Relaxed structures: TaNi9Zn2

In TaNi9Zn2, one Zn atom in 8 was replaced by Mg, Ga or In. All runs used one cell of 48 atoms, in which the atoms and the lattice relaxed.

TaNi9Zn2 (P4/mmm), spin-polarized, relaxed in PBEsol:
{"group": "P4/mmm", "cell": {"a": 3.571, "c": 10.568}, "sites": [["Ni", "1c", 0.5, 0.5, 0], ["Ni", "2e", 0, 0.5, 0.5], ["Ni", "2h", 0.5, 0.5, 0.3356], ["Ni", "4i", 0, 0.5, 0.171], ["Ta", "1a", 0, 0, 0], ["Zn", "2g", 0, 0, 0.3381]]}

Mg substituting for Zn in TaNi9Zn2 (P4/mmm), 1 in 8, spin-polarized, relaxed in PBEsol:
{"group": "I4mm", "cell": {"a": 7.152, "c": 21.186}, "sites": [["Mg", "2a", 0, 0, 0.1691], ["Ni", "8c", 0.2461, 0.2461, 0.6677], ["Ni", "8c", 0.2496, 0.2496, 0.8325], ["Ni", "8c", 0.2499, 0.2499, 0.4996], ["Ni", "8d", 0, 0.2491, 0.9148], ["Ni", "8d", 0, 0.2492, 0.4143], ["Ni", "8d", 0, 0.2495, 0.7504], ["Ni", "8d", 0, 0.2497, 0.5848], ["Ni", "8d", 0, 0.2536, 0.0847], ["Ni", "8d", 0, 0.2545, 0.2512], ["Ta", "2a", 0, 0, 0.001], ["Ta", "2a", 0, 0, 0.4997], ["Ta", "4b", 0, 0.5, 0.499], ["Zn", "2a", 0, 0, 0.3299], ["Zn", "2a", 0, 0, 0.6689], ["Zn", "2a", 0, 0, 0.8312], ["Zn", "4b", 0, 0.5, 0.1691], ["Zn", "4b", 0, 0.5, 0.3321]]}

Ga substituting for Zn in TaNi9Zn2 (P4/mmm), 1 in 8, spin-polarized, relaxed in PBEsol:
{"group": "I4mm", "cell": {"a": 7.143, "c": 21.145}, "sites": [["Ga", "2a", 0, 0, 0.1697], ["Ni", "8c", 0.2498, 0.2498, 0.1678], ["Ni", "8c", 0.2499, 0.2499, 0.0001], ["Ni", "8c", 0.2499, 0.2499, 0.8321], ["Ni", "8d", 0, 0.2495, 0.0854], ["Ni", "8d", 0, 0.2499, 0.75], ["Ni", "8d", 0, 0.25, 0.25], ["Ni", "8d", 0, 0.2501, 0.4146], ["Ni", "8d", 0, 0.2501, 0.5854], ["Ni", "8d", 0, 0.2502, 0.9145], ["Ta", "2a", 0, 0, 0.5], ["Ta", "2a", 0, 0, 0.9995], ["Ta", "4b", 0, 0.5, 0.4999], ["Zn", "2a", 0, 0, 0.3313], ["Zn", "2a", 0, 0, 0.669], ["Zn", "2a", 0, 0, 0.831], ["Zn", "4b", 0, 0.5, 0.169], ["Zn", "4b", 0, 0.5, 0.3309]]}

In substituting for Zn in TaNi9Zn2 (P4/mmm), 1 in 8, spin-polarized, relaxed in PBEsol:
{"group": "I4mm", "cell": {"a": 7.162, "c": 21.265}, "sites": [["In", "2a", 0, 0, 0.1697], ["Ni", "8c", 0.2439, 0.2439, 0.6676], ["Ni", "8c", 0.2491, 0.2491, 0.8328], ["Ni", "8c", 0.2498, 0.2498, 0.4993], ["Ni", "8d", 0, 0.2488, 0.7509], ["Ni", "8d", 0, 0.2488, 0.9147], ["Ni", "8d", 0, 0.249, 0.4143], ["Ni", "8d", 0, 0.2492, 0.5843], ["Ni", "8d", 0, 0.2554, 0.0834], ["Ni", "8d", 0, 0.2577, 0.2525], ["Ta", "2a", 0, 0, 0.0002], ["Ta", "2a", 0, 0, 0.4995], ["Ta", "4b", 0, 0.5, 0.4985], ["Zn", "2a", 0, 0, 0.3304], ["Zn", "2a", 0, 0, 0.6689], ["Zn", "2a", 0, 0, 0.8315], ["Zn", "4b", 0, 0.5, 0.169], ["Zn", "4b", 0, 0.5, 0.3328]]}
